Computed properties of Hf3InC (Cmcm)

Hf3InC was derived from Zr3AlC (Cmcm) by replacing Zr by Hf, then replacing Al by In.

The geometry is from r2SCAN (our DFT code, 500 eV cutoff) under symmetry constraints. Single-point runs followed with the hybrid HSE06 (our DFT code). Values from PBEsol (our DFT code) and the machine-learned potential PET-OMat-S follow a separate relaxation.

Computing times, on virtual CPUs of a shared AMD EPYC server
Method | k-points | One run
r2SCAN (our DFT code) | 10×10×4 | 69 s on 2 CPUs
r2SCAN (VASP) | 10×10×4 | not given
PBEsol (our DFT code) | 10×10×4 | 91 s on 1 CPU
r2SCAN+SOC (our DFT code) | 10×10×4 | 1.7 min on 6 CPUs
r2SCAN-L (VASP) | 10×10×4 | not given
HSE06 (our DFT code) | 10×10×4 | 68 s on 16 CPUs
PET-OMat-S | n/a | under 1 s on 1 CPU
One run is the wall time to compute the 10-atom cell from scratch, at fixed geometry with those k-points, plus any analysis of its bands, orbitals and charges, which differs between methods.

The formation energy's elemental references include diamond-cubic C. HSE06 tends to make a metal's bands too wide and its moments too large, so a GGA is often nearer to measurement. The density of states is a broadened average over interpolated bands, and can be 20% or more from the value at the Fermi level itself.

Property | Method and value
Formation energy (eV/atom) | r2SCAN gives −0.662, PBEsol gives −0.594, PET-OMat-S gives −0.556
Volume per atom (Å³) | r2SCAN gives 18.25, PBEsol gives 17.87, PET-OMat-S gives 18.51
Bulk modulus (GPa) | PET-OMat-S gives 122
Density of states at E_F (states/eV per atom) | r2SCAN gives 0.49, HSE06 gives 0.41, PBEsol gives 0.55
Highest phonon at Γ (cm⁻¹) | PBEsol gives 606, PET-OMat-S gives 586

It has no band gap in r2SCAN, and the states at the Fermi level are mainly Hf d. It has none in HSE06 either.

At 0 K, PBEsol finds no imaginary vibration at the zone centre.

The crystal is orthorhombic (Cmcm). Its primitive cell in extended XYZ format, in Å:
10
Lattice="1.6878 -5.9027 0 1.6878 5.9027 0 0 0 9.1611" pbc="T T T"
C 0 0 0
C 0 0 4.581
In 1.688 2.923 2.29
In 1.688 -2.923 6.871
Hf 1.688 -5.511 2.29
Hf 1.688 5.511 6.871
Hf 1.688 -1.468 0.341
Hf 1.688 1.468 8.82
Hf 1.688 1.468 4.922
Hf 1.688 -1.468 4.239